Monoclinic In2Al2BAs3P2 from first principles

This crystal was modelled from In2Al2BP5 (Cm; itself made from AlP by substitution) by replacing 60% of the P by As in an ordered pattern.

We optimised the atoms and lattice with plane-wave HSE06 in VASP, keeping the symmetry. For comparison we relaxed it with r2SCAN (VASP).

Computing times, on virtual CPUs of a shared Intel Xeon server
Method | k-points | One run
HSE06 (VASP) | 3×3×3 | not given
r2SCAN (VASP) | 6×6×6 | not given
mBJ (VASP) | 6×6×6 | not given
TASK (GPAW) | 6×6×6 | 12 min on 4 CPUs
One run is the wall time to compute the 10-atom cell from scratch, at fixed geometry with those k-points, plus any analysis of its bands, orbitals and charges, which differs between methods. Semilocal runs correct the energies, forces and stresses of HSE06 (VASP) for a coarse k-mesh, and a single run's time leaves them out.

The formation energy's elemental references include orthorhombic P. The HSE06 k-mesh is coarse, which can put its gap about 0.1 eV off.

{"space_group": "Cm (No. 8)", "abc_angstrom": [12.858, 3.898, 9.749], "angles": [90, 118.06, 90], "sites": [["B", "2a", 0.598, 0, 0.3998], ["Al", "2a", 0.8216, 0, 0.2271], ["Al", "2a", 0.3844, 0, 0.5731], ["As", "2a", 0.622, 0, 0.2016], ["P", "2a", 0.1796, 0, 0.5063], ["As", "2a", 0.7909, 0, 0.9621], ["P", "2a", 0.4301, 0, 0.3591], ["As", "2a", 0.9755, 0, 0.731], ["In", "2a", 0.0073, 0, 0.0164], ["In", "2a", 0.1906, 0, 0.7735]]}

At 0 K, the machine-learned potential PET-OMat-S+D3(BJ) finds no imaginary vibration in a supercell of 80 atoms. Its HSE06 energy of mixing from In2Al2BP5 and In2Al2BAs5 in the Cm structure is +16 meV/atom.

Property | HSE06 | r2SCAN
Band gap (eV) | 0.98 | 0.51
Formation energy (eV/atom) | −0.295 | −0.313
Volume per atom (Å³) | 21.56 | 21.68

In HSE06 the gap is direct. PBEsol in the program VASP disagrees on the band gap, giving 0.13 eV. LDA in the program GPAW disagrees on the band gap, giving 0.21 eV. The tight-binding model GFN1-xTB has no result, as it failed a test of convergence.